Relaxed structures: Au6GaBi

In Au6GaBi, every Ga atom was replaced by Cd, Sn or Pb. Each began in the structure of Au6GaBi, and the atoms and the lattice relaxed within its symmetry.

Au6GaBi (Pmm2), relaxed in PBEsol (our DFT code):
{"group": "Pmm2", "cell": {"a": 4.24, "b": 6.531, "c": 5.447}, "sites": [["Au", "1a", 0, 0, 0.9709], ["Au", "1d", 0.5, 0.5, 0.3564], ["Au", "2g", 0, 0.2792, 0.5612], ["Au", "2h", 0.5, 0.276, 0.8984], ["Bi", "1c", 0.5, 0, 0.3744], ["Ga", "1b", 0, 0.5, 0.0574]]}

Au6PbBi (Pmm2), relaxed in r2SCAN (VASP):
{"group": "Pmm2", "cell": {"a": 4.582, "b": 5.858, "c": 6.296}, "sites": [["Au", "1a", 0, 0, 0.9754], ["Au", "1d", 0.5, 0.5, 0.4551], ["Au", "2g", 0, 0.2442, 0.5676], ["Au", "2h", 0.5, 0.2525, 0.8502], ["Bi", "1c", 0.5, 0, 0.31], ["Pb", "1b", 0, 0.5, 0.1022]]}

Au6PbBi (Pmm2), relaxed in HSE06 (our DFT code):
{"group": "Pmm2", "cell": {"a": 4.632, "b": 5.944, "c": 6.086}, "sites": [["Au", "1a", 0, 0, 0.9766], ["Au", "1d", 0.5, 0.5, 0.4533], ["Au", "2g", 0, 0.2455, 0.5632], ["Au", "2h", 0.5, 0.2507, 0.8548], ["Bi", "1c", 0.5, 0, 0.3178], ["Pb", "1b", 0, 0.5, 0.0945]]}

Au6PbBi (Pmm2), held on the lattice of Au6GaBi, relaxed in PBEsol (our DFT code):
{"group": "Pmm2", "cell": {"a": 4.243, "b": 6.53, "c": 5.444}, "sites": [["Au", "1a", 0, 0, 0.9792], ["Au", "1d", 0.5, 0.5, 0.4366], ["Au", "2g", 0, 0.2512, 0.5479], ["Au", "2h", 0.5, 0.2531, 0.8752], ["Bi", "1c", 0.5, 0, 0.347], ["Pb", "1b", 0, 0.5, 0.0694]]}
